Relaxed structures: Ga2NP

The outermost plane of P on both faces of a (110) film of Ga2NP was replaced by As or Sb. The film has 24 atoms in its cell. They relaxed, at the in-plane lattice that an earlier step gave it.

A (110) film of Ga2NP, about 9 Å thick (on the ordered crystal's own axes), relaxed in PBEsol:
24
Lattice="5.7455 0 0 0 7.0193 0 0 0 20.3199" pbc="T T F"
P 3.522 1.754 6.201
N 3.623 5.26 6.943
Ga 5.588 2.046 7.034
Ga 5.439 5.146 7.015
Ga 2.74 3.627 7.39
P 0.815 0.026 7.584
N 0.742 3.649 7.618
Ga 3.157 6.949 7.708
P 3.633 3.485 9.588
Ga 0.23 3.721 9.617
N 3.656 6.952 9.705
Ga 5.637 6.862 9.778
Ga 2.764 5.41 10.541
N 0.784 5.32 10.615
Ga 3.103 1.531 10.703
P 0.76 1.767 10.732
Ga 0.284 5.322 12.612
N 3.615 1.603 12.702
P 3.688 5.226 12.736
Ga 5.612 1.625 12.93
Ga 2.566 0.106 13.304
Ga 2.715 3.206 13.286
N 0.75 7.012 13.376
P 0.649 3.498 14.118

A (110) film of Ga2NP, about 9 Å thick (on the ordered crystal's own axes), relaxed in r2SCAN:
24
Lattice="5.7455 0 0 0 7.0193 0 0 0 20.3199" pbc="T T F"
P 3.535 1.764 6.197
N 3.631 5.26 6.941
Ga 5.604 2.043 7.012
Ga 5.444 5.142 6.995
Ga 2.742 3.631 7.385
P 0.809 0.02 7.578
N 0.739 3.647 7.613
Ga 3.149 6.947 7.689
P 3.627 3.487 9.592
Ga 0.219 3.72 9.621
N 3.651 6.954 9.701
Ga 5.632 6.86 9.78
Ga 2.76 5.411 10.54
N 0.778 5.318 10.618
Ga 3.092 1.532 10.699
P 0.754 1.765 10.728
Ga 0.276 5.324 12.631
N 3.612 1.605 12.707
P 3.682 5.232 12.742
Ga 5.615 1.621 12.935
Ga 2.571 0.111 13.325
Ga 2.731 3.209 13.308
N 0.758 7.012 13.379
P 0.662 3.488 14.123

A (110) film of Ga2NP, about 9 Å thick (on the ordered crystal's own axes), with As for the outermost P, relaxed in PBEsol:
24
Lattice="5.7455 0 0 0 7.0193 0 0 0 20.9183" pbc="T T F"
As 3.497 1.743 6.337
N 3.628 5.272 7.239
Ga 5.612 2.068 7.294
Ga 5.442 5.165 7.325
Ga 2.736 3.644 7.666
P 0.816 0.046 7.903
N 0.743 3.668 7.924
Ga 3.159 6.95 8.016
P 3.632 3.472 9.865
Ga 0.227 3.721 9.914
N 3.656 6.952 10.006
Ga 5.636 6.873 10.093
Ga 2.763 5.398 10.825
N 0.783 5.319 10.912
Ga 3.099 1.531 11.004
P 0.759 1.78 11.053
Ga 0.286 5.321 12.903
N 3.616 1.584 12.994
P 3.689 5.206 13.016
Ga 5.608 1.608 13.252
Ga 2.57 0.087 13.594
Ga 2.739 3.184 13.624
N 0.755 6.999 13.679
As 0.624 3.509 14.581

A (110) film of Ga2NP, about 9 Å thick (on the ordered crystal's own axes), with As for the outermost P, relaxed in r2SCAN:
24
Lattice="5.7455 0 0 0 7.0193 0 0 0 20.9183" pbc="T T F"
As 3.511 1.756 6.335
N 3.636 5.273 7.239
Ga 5.628 2.065 7.274
Ga 5.447 5.161 7.303
Ga 2.738 3.65 7.663
P 0.81 0.04 7.897
N 0.74 3.666 7.919
Ga 3.15 6.949 7.998
P 3.625 3.475 9.87
Ga 0.216 3.72 9.917
N 3.65 6.954 10.003
Ga 5.631 6.871 10.093
Ga 2.759 5.4 10.825
N 0.777 5.318 10.915
Ga 3.088 1.532 11.001
P 0.752 1.777 11.049
Ga 0.277 5.323 12.92
N 3.613 1.586 12.999
P 3.683 5.212 13.022
Ga 5.611 1.602 13.255
Ga 2.575 0.091 13.615
Ga 2.756 3.187 13.645
N 0.763 6.999 13.679
As 0.638 3.497 14.583

A (110) film of Ga2NP, about 9 Å thick (on the ordered crystal's own axes), with Sb for the outermost P, relaxed in PBEsol:
24
Lattice="5.7455 0 0 0 7.0193 0 0 0 20.9183" pbc="T T F"
Sb 3.461 1.723 6.042
Ga 5.683 2.111 7.21
N 3.637 5.29 7.237
Ga 5.45 5.202 7.342
Ga 2.725 3.676 7.633
P 0.815 0.085 7.94
N 0.745 3.707 7.944
Ga 3.16 6.953 8.025
P 3.623 3.451 9.829
Ga 0.212 3.721 9.914
N 3.646 6.951 10.008
Ga 5.625 6.891 10.121
Ga 2.753 5.38 10.798
N 0.774 5.32 10.91
Ga 3.085 1.531 11.005
P 0.75 1.801 11.089
Ga 0.287 5.319 12.893
N 3.617 1.545 12.974
P 3.687 5.167 12.979
Ga 5.598 1.576 13.285
Ga 2.577 0.05 13.577
Ga 2.81 3.141 13.709
N 0.765 6.981 13.681
Sb 0.588 3.529 14.876

A (110) film of Ga2NP, about 9 Å thick (on the ordered crystal's own axes), with Sb for the outermost P, relaxed in r2SCAN:
24
Lattice="5.7455 0 0 0 7.0193 0 0 0 20.9183" pbc="T T F"
Sb 3.478 1.74 6.026
Ga 5.698 2.112 7.194
N 3.645 5.293 7.242
Ga 5.455 5.201 7.322
Ga 2.725 3.685 7.626
P 0.808 0.082 7.936
N 0.741 3.708 7.939
Ga 3.15 6.955 8.007
P 3.616 3.451 9.83
Ga 0.202 3.721 9.915
N 3.641 6.953 10.005
Ga 5.622 6.891 10.122
Ga 2.749 5.381 10.796
N 0.769 5.318 10.913
Ga 3.075 1.531 11.003
P 0.743 1.801 11.089
Ga 0.277 5.316 12.911
N 3.614 1.544 12.979
P 3.681 5.17 12.982
Ga 5.598 1.567 13.292
Ga 2.582 0.051 13.596
Ga 2.825 3.14 13.724
N 0.773 6.978 13.676
Sb 0.605 3.512 14.893
